Relaxed structures from a DFT study of interstitial H in SnO2 (P42/mnm)

They can include metastable forms and reference structures, such as a clean host or a free molecule. Learned potentials proposed many of the starting structures, and made any amorphous part.

A periodic cell (HO48Sn24, charge +1), relaxed in r2SCAN:
73
Lattice="9.5187 0 0 0 9.5187 0 0 0 9.6027" pbc="T T T"
Sn 4.829 -0.001 -0.001
H 2.234 0.408 0.003
O 1.63 1.208 -0.001
O 6.257 1.449 -0.001
O 3.258 3.313 0
O 8.044 3.34 0
Sn 0.007 4.767 0
Sn 4.741 4.771 -0.001
O 1.478 6.209 0
O 6.214 6.187 0
O 7.982 8.036 0
O 3.181 8.24 0
Sn 9.376 9.455 -0.001
O 3.868 0.956 1.589
O 8.62 0.974 1.584
Sn 7.134 2.414 1.603
O 0.911 3.778 1.58
O 5.641 3.831 1.601
O 3.837 5.722 1.593
O 8.617 5.686 1.603
Sn 7.121 7.101 1.613
Sn 2.361 7.16 1.603
O 0.871 8.587 1.583
O 5.662 8.561 1.604
Sn 2.442 2.428 1.655
Sn 4.765 0.001 3.205
Sn 9.512 0.016 3.2
O 1.484 1.446 3.184
O 6.228 1.45 3.191
O 3.307 3.345 3.235
O 8.054 3.322 3.203
Sn 0.007 4.753 3.205
Sn 4.761 4.793 3.211
O 1.462 6.205 3.196
O 6.231 6.21 3.217
O 3.275 8.096 3.195
O 8.051 8.083 3.183
O 3.849 0.941 4.801
O 8.606 0.951 4.801
Sn 2.377 2.368 4.801
Sn 7.126 2.39 4.801
O 0.921 3.816 4.801
O 5.674 3.844 4.801
O 3.841 5.726 4.801
O 8.614 5.698 4.801
Sn 2.365 7.155 4.801
Sn 7.165 7.159 4.801
O 0.906 8.601 4.801
O 5.681 8.588 4.801
Sn 4.765 0.001 6.397
Sn 9.512 0.016 6.402
O 1.484 1.446 6.418
O 6.229 1.45 6.41
O 3.307 3.345 6.367
O 8.054 3.321 6.399
Sn 0.007 4.752 6.397
Sn 4.761 4.793 6.392
O 1.462 6.205 6.407
O 6.23 6.21 6.385
O 3.275 8.096 6.407
O 8.05 8.083 6.419
Sn 2.443 2.427 7.948
O 3.869 0.956 8.012
O 8.621 0.975 8.018
Sn 7.134 2.414 7.998
O 0.91 3.776 8.023
O 5.641 3.831 8.001
O 3.837 5.722 8.01
O 8.617 5.686 7.999
Sn 7.122 7.1 7.989
Sn 2.361 7.16 7.999
O 0.87 8.586 8.019
O 5.663 8.561 7.998

A periodic cell (HO96Sn48, charge +1), relaxed in r2SCAN:
145
Lattice="-9.5187 -9.5187 0 9.5187 -9.5187 0 0 -9.5187 9.6027" pbc="T T T"
O -1.464 -15.722 0
O 3.266 -15.743 0
Sn -4.765 -14.266 0
Sn 0 -14.28 0
Sn 4.751 -14.282 0
O -3.302 -12.818 0
O 1.462 -12.843 0
O -1.455 -10.974 0
O 3.303 -10.982 0
O 7.99 -11.014 0
O -6.319 -10.812 0
Sn 9.375 -9.591 0
Sn -4.685 -9.52 0
Sn 0.002 -9.516 0
Sn 4.753 -9.522 0
H -7.29 -9.096 0.002
O -7.898 -8.306 0
O -3.282 -8.053 0
O 1.455 -8.06 0
O 6.222 -8.072 0
O -1.458 -6.203 0
O 3.302 -6.201 0
Sn 0 -4.755 0
O -3.323 -3.324 0
O 1.466 -3.297 0
O -0.905 -18.079 1.585
Sn -2.394 -16.641 1.599
O 0.915 -15.265 1.581
O -3.845 -15.189 1.598
O -0.909 -13.365 1.603
O 3.824 -13.371 1.605
O -5.679 -13.314 1.59
Sn -7.153 -11.886 1.603
Sn -2.367 -11.908 1.6
Sn 2.376 -11.901 1.6
Sn 7.105 -11.928 1.615
O -8.639 -10.452 1.58
O -3.835 -10.455 1.605
O 5.675 -10.453 1.6
O 0.922 -10.448 1.599
O -5.66 -8.572 1.589
O -0.924 -8.591 1.6
O 3.835 -8.591 1.599
Sn -2.37 -7.129 1.606
Sn 2.381 -7.133 1.593
O -3.854 -5.696 1.603
O 0.924 -5.677 1.6
O -0.929 -3.831 1.6
Sn 2.44 -16.614 1.663
O -1.466 -20.485 3.19
Sn -0.003 -19.033 3.2
O -3.301 -17.586 3.193
O 1.479 -17.591 3.195
O -6.217 -15.723 3.19
O -1.455 -15.735 3.197
O 3.317 -15.715 3.247
Sn -4.765 -14.263 3.196
Sn 0.004 -14.291 3.203
Sn 4.767 -14.267 3.214
O -8.067 -12.816 3.2
O -3.298 -12.819 3.199
O 1.458 -12.839 3.198
O 6.213 -12.827 3.22
O -1.451 -10.971 3.194
O 3.3 -10.975 3.2
O -6.236 -10.948 3.194
Sn -4.756 -9.517 3.206
Sn -0.001 -9.517 3.198
Sn 4.759 -9.52 3.198
O -3.303 -8.063 3.2
O 1.454 -8.065 3.189
O -1.458 -6.207 3.207
Sn -0.001 -4.755 3.201
O -0.92 -22.87 4.805
Sn -2.369 -21.408 4.808
Sn 2.374 -21.413 4.803
O 0.92 -19.959 4.799
O -5.681 -18.109 4.797
O -0.92 -18.106 4.796
O 3.837 -18.109 4.805
Sn -2.385 -16.656 4.798
Sn 2.377 -16.665 4.827
Sn 7.133 -16.656 4.805
O -3.835 -15.197 4.79
O 0.924 -15.211 4.803
O 5.684 -15.197 4.812
O -0.92 -13.351 4.798
O -5.683 -13.339 4.794
O 3.836 -13.339 4.809
Sn -2.369 -11.889 4.795
Sn 2.374 -11.894 4.8
O -3.836 -10.444 4.801
O 0.919 -10.44 4.803
O 5.683 -10.445 4.802
O -0.92 -8.587 4.806
Sn 2.377 -7.146 4.776
O 0.924 -5.693 4.8
Sn 0.004 -23.81 6.399
O 1.458 -22.358 6.405
O -1.451 -20.49 6.409
O 3.3 -20.494 6.403
Sn -4.756 -19.036 6.396
Sn -0.001 -19.035 6.404
Sn 4.759 -19.039 6.405
O -3.303 -17.581 6.402
O 1.454 -17.584 6.413
O 6.218 -17.585 6.409
O -6.202 -15.715 6.356
O -1.458 -15.725 6.396
O 3.302 -15.722 6.413
O 8.064 -15.735 6.405
Sn -4.752 -14.267 6.388
Sn -0.001 -14.274 6.402
Sn 4.754 -14.263 6.407
O -3.306 -12.827 6.383
O 1.451 -12.816 6.402
O 6.221 -12.819 6.404
O -1.466 -10.966 6.412
O 3.283 -10.948 6.409
Sn -0.004 -9.514 6.403
O 1.479 -8.073 6.408
Sn -7.078 -16.615 7.94
O 0.915 -24.784 8.021
O -0.909 -22.884 8
O 3.824 -22.889 7.998
Sn -2.367 -21.427 8.002
Sn 2.376 -21.419 8.002
O -3.835 -19.974 7.997
O 0.922 -19.966 8.003
O 5.675 -19.972 8.002
O -5.659 -18.09 8.014
O -0.924 -18.11 8.002
O 3.835 -18.11 8.004
O 8.613 -18.079 8.018
Sn 2.38 -16.652 8.009
Sn -2.37 -16.647 7.997
Sn 7.124 -16.641 8.004
O -3.854 -15.215 8
O 0.924 -15.196 8.002
O 5.674 -15.189 8.004
O -0.929 -13.349 8.003
O 3.84 -13.314 8.013
Sn -2.413 -11.928 7.988
Sn 2.366 -11.886 7.999
O 0.879 -10.453 8.022

A periodic cell (HO48Sn24, charge +1), relaxed in HSE06:
73
Lattice="9.5187 0 0 0 9.5187 0 0 0 9.6027" pbc="T T T"
Sn 4.823 0.001 0
H 2.213 0.471 0
O 1.609 1.239 -0.001
O 6.252 1.453 0
O 3.263 3.309 0
O 8.048 3.324 0
Sn 0 4.765 0
Sn 4.753 4.772 -0.001
O 1.475 6.211 0
O 6.217 6.197 0
O 7.981 8.032 0
O 3.208 8.198 0
Sn 9.375 9.444 -0.001
O 3.86 0.956 1.588
O 8.615 0.951 1.585
Sn 7.136 2.404 1.605
O 0.915 3.794 1.583
O 5.647 3.832 1.601
O 3.843 5.707 1.595
O 8.613 5.683 1.601
Sn 7.118 7.107 1.615
Sn 2.367 7.151 1.602
O 0.875 8.587 1.581
O 5.662 8.578 1.606
Sn 2.444 2.442 1.658
Sn 0 0.009 3.199
Sn 4.758 0.005 3.205
O 1.484 1.457 3.182
O 6.228 1.454 3.195
O 3.305 3.342 3.237
O 8.054 3.315 3.2
Sn 0.001 4.759 3.204
Sn 4.768 4.785 3.21
O 1.466 6.209 3.196
O 6.231 6.213 3.214
O 3.275 8.088 3.193
O 8.048 8.079 3.186
O 3.845 0.94 4.801
O 8.615 0.941 4.801
Sn 2.369 2.372 4.801
Sn 7.134 2.384 4.801
O 0.912 3.825 4.801
O 5.68 3.844 4.801
O 3.852 5.716 4.801
O 8.611 5.697 4.801
Sn 2.373 7.148 4.801
Sn 7.158 7.161 4.801
O 0.911 8.601 4.801
O 5.671 8.594 4.801
Sn 0 0.009 6.404
Sn 4.758 0.005 6.397
O 1.484 1.457 6.42
O 6.229 1.453 6.407
O 3.305 3.342 6.365
O 8.054 3.315 6.403
Sn 0.001 4.759 6.398
Sn 4.767 4.785 6.392
O 1.466 6.208 6.405
O 6.231 6.213 6.388
O 3.275 8.088 6.409
O 8.047 8.079 6.415
Sn 2.444 2.442 7.944
O 3.86 0.956 8.013
O 8.615 0.951 8.017
Sn 7.136 2.404 7.997
O 0.915 3.794 8.02
O 5.647 3.832 8.001
O 3.843 5.707 8.007
O 8.613 5.683 8
Sn 7.118 7.107 7.987
Sn 2.367 7.151 8
O 0.875 8.587 8.021
O 5.662 8.578 7.996

A periodic cell (HO48Sn24, net moment 1 μB), relaxed in HSE06:
73
Lattice="9.5187 0 0 0 9.5187 0 0 0 9.6027" pbc="T T T"
Sn 4.823 0 0
H 2.214 0.456 0
O 1.612 1.225 0
O 6.252 1.45 0
O 3.264 3.314 0
O 8.046 3.331 -0.001
Sn 0.003 4.765 0
Sn 4.75 4.772 0
O 1.477 6.208 0
O 6.218 6.191 0
O 7.979 8.034 -0.001
O 3.2 8.21 0
Sn 9.373 9.447 0
O 3.864 0.96 1.592
O 8.615 0.96 1.585
Sn 7.136 2.406 1.604
O 0.914 3.787 1.581
O 5.646 3.83 1.6
O 3.843 5.715 1.595
O 8.613 5.687 1.602
Sn 7.118 7.105 1.616
Sn 2.366 7.153 1.604
O 0.871 8.58 1.58
O 5.663 8.569 1.603
Sn 2.445 2.44 1.657
Sn 4.761 0.003 3.203
Sn 9.516 0.011 3.197
O 1.484 1.451 3.183
O 6.229 1.451 3.195
O 3.306 3.346 3.237
O 8.053 3.32 3.201
Sn 0.003 4.758 3.204
Sn 4.766 4.788 3.21
O 1.466 6.205 3.197
O 6.231 6.21 3.217
O 3.275 8.094 3.195
O 8.047 8.082 3.186
O 3.848 0.942 4.803
O 8.613 0.947 4.802
Sn 2.371 2.37 4.8
Sn 7.132 2.386 4.801
O 0.913 3.819 4.8
O 5.678 3.842 4.8
O 3.85 5.722 4.802
O 8.613 5.7 4.802
Sn 2.37 7.15 4.801
Sn 7.162 7.161 4.801
O 0.908 8.599 4.8
O 5.674 8.59 4.8
Sn 4.762 0.003 6.399
Sn 9.516 0.011 6.405
O 1.485 1.451 6.419
O 6.229 1.451 6.407
O 3.306 3.346 6.365
O 8.053 3.32 6.401
Sn 0.003 4.758 6.398
Sn 4.766 4.788 6.392
O 1.466 6.204 6.405
O 6.231 6.209 6.386
O 3.275 8.093 6.407
O 8.048 8.082 6.416
Sn 2.445 2.44 7.945
O 3.864 0.959 8.013
O 8.615 0.96 8.019
Sn 7.135 2.406 7.998
O 0.914 3.788 8.018
O 5.647 3.83 7.999
O 3.843 5.715 8.009
O 8.613 5.687 8.002
Sn 7.118 7.105 7.986
Sn 2.366 7.153 7.999
O 0.871 8.58 8.019
O 5.663 8.569 7.997

A periodic cell (HO48Sn24, charge +1), relaxed in DD-RSH-CAM:
73
Lattice="9.5187 0 0 0 9.5187 0 0 0 9.6027" pbc="T T T"
Sn 4.817 0.003 0
H 2.197 0.498 0
O 1.601 1.25 -0.001
O 6.246 1.458 0
O 3.265 3.3 0
O 8.053 3.314 0
Sn 0.001 4.764 0
Sn 4.755 4.773 -0.001
O 1.472 6.218 0
O 6.215 6.203 0
O 7.984 8.025 0
O 3.215 8.184 0
Sn 9.374 9.436 -0.001
O 8.608 0.936 1.584
O 3.856 0.952 1.591
Sn 7.136 2.401 1.603
O 0.921 3.804 1.584
O 5.651 3.838 1.6
O 3.842 5.7 1.595
O 8.611 5.677 1.601
Sn 2.368 7.149 1.601
Sn 7.117 7.108 1.615
O 0.877 8.591 1.582
O 5.664 8.587 1.605
Sn 2.445 2.445 1.66
Sn 0 0.008 3.2
Sn 4.758 0.005 3.206
O 1.483 1.465 3.182
O 6.227 1.46 3.196
O 3.309 3.336 3.237
O 8.055 3.309 3.198
Sn 0.001 4.76 3.205
Sn 4.77 4.785 3.21
O 1.466 6.214 3.197
O 6.229 6.219 3.212
O 3.277 8.081 3.193
O 8.048 8.071 3.187
O 3.843 0.935 4.801
O 8.614 0.936 4.801
Sn 2.369 2.373 4.801
Sn 7.136 2.385 4.801
O 0.914 3.831 4.801
O 5.682 3.851 4.801
O 3.853 5.71 4.801
O 8.608 5.691 4.801
Sn 2.374 7.148 4.801
Sn 7.157 7.16 4.801
O 0.912 8.605 4.801
O 5.672 8.598 4.801
Sn 0 0.008 6.402
Sn 4.758 0.005 6.396
O 1.483 1.465 6.42
O 6.227 1.46 6.407
O 3.309 3.336 6.365
O 8.055 3.309 6.404
Sn 0.002 4.76 6.397
Sn 4.77 4.785 6.393
O 1.466 6.214 6.405
O 6.23 6.219 6.39
O 3.277 8.081 6.409
O 8.048 8.071 6.415
Sn 2.445 2.444 7.941
O 8.608 0.936 8.017
O 3.856 0.952 8.011
Sn 7.136 2.401 7.999
O 0.921 3.804 8.018
O 5.651 3.838 8.002
O 3.842 5.7 8.007
O 8.611 5.677 8
Sn 2.368 7.149 8.001
Sn 7.117 7.108 7.988
O 0.876 8.591 8.02
O 5.664 8.587 7.997

A periodic cell (HO48Sn24, net moment 1 μB), relaxed in DD-RSH-CAM:
73
Lattice="9.5187 0 0 0 9.5187 0 0 0 9.6027" pbc="T T T"
Sn 4.818 0.002 0
H 2.199 0.483 0
O 1.604 1.236 0
O 6.246 1.456 0
O 3.267 3.304 0
O 8.051 3.321 -0.001
Sn 0.003 4.764 0
Sn 4.753 4.773 0
O 1.474 6.215 0
O 6.217 6.198 0
O 7.982 8.026 -0.001
O 3.207 8.196 0
Sn 9.372 9.439 0
O 8.608 0.944 1.585
O 3.86 0.956 1.594
Sn 7.136 2.403 1.603
O 0.92 3.797 1.582
O 5.651 3.836 1.6
O 3.842 5.707 1.596
O 8.611 5.681 1.602
Sn 7.117 7.107 1.616
Sn 2.367 7.151 1.603
O 0.873 8.585 1.581
O 5.665 8.579 1.602
Sn 2.446 2.443 1.659
Sn 4.762 0.003 3.203
Sn 9.516 0.009 3.198
O 1.483 1.459 3.183
O 6.228 1.457 3.196
O 3.309 3.34 3.237
O 8.055 3.314 3.199
Sn 0.003 4.76 3.203
Sn 4.768 4.788 3.209
O 1.465 6.211 3.197
O 6.23 6.215 3.215
O 3.278 8.086 3.195
O 8.048 8.075 3.187
O 3.846 0.937 4.803
O 8.612 0.94 4.802
Sn 2.371 2.372 4.8
Sn 7.134 2.386 4.801
O 0.914 3.826 4.8
O 5.681 3.849 4.8
O 3.851 5.715 4.802
O 8.61 5.693 4.802
Sn 2.372 7.149 4.801
Sn 7.16 7.16 4.801
O 0.91 8.604 4.8
O 5.674 8.595 4.8
Sn 4.762 0.003 6.399
Sn 9.516 0.009 6.404
O 1.484 1.46 6.419
O 6.228 1.457 6.406
O 3.309 3.34 6.365
O 8.055 3.313 6.402
Sn 0.003 4.76 6.398
Sn 4.768 4.787 6.393
O 1.465 6.211 6.404
O 6.229 6.215 6.387
O 3.277 8.086 6.407
O 8.049 8.075 6.415
Sn 2.446 2.443 7.943
O 8.608 0.945 8.02
O 3.86 0.955 8.011
Sn 7.136 2.403 7.998
O 0.92 3.798 8.017
O 5.651 3.837 8
O 3.842 5.707 8.009
O 8.611 5.681 8.003
Sn 7.117 7.107 7.986
Sn 2.367 7.151 7.999
O 0.873 8.585 8.019
O 5.665 8.579 7.998
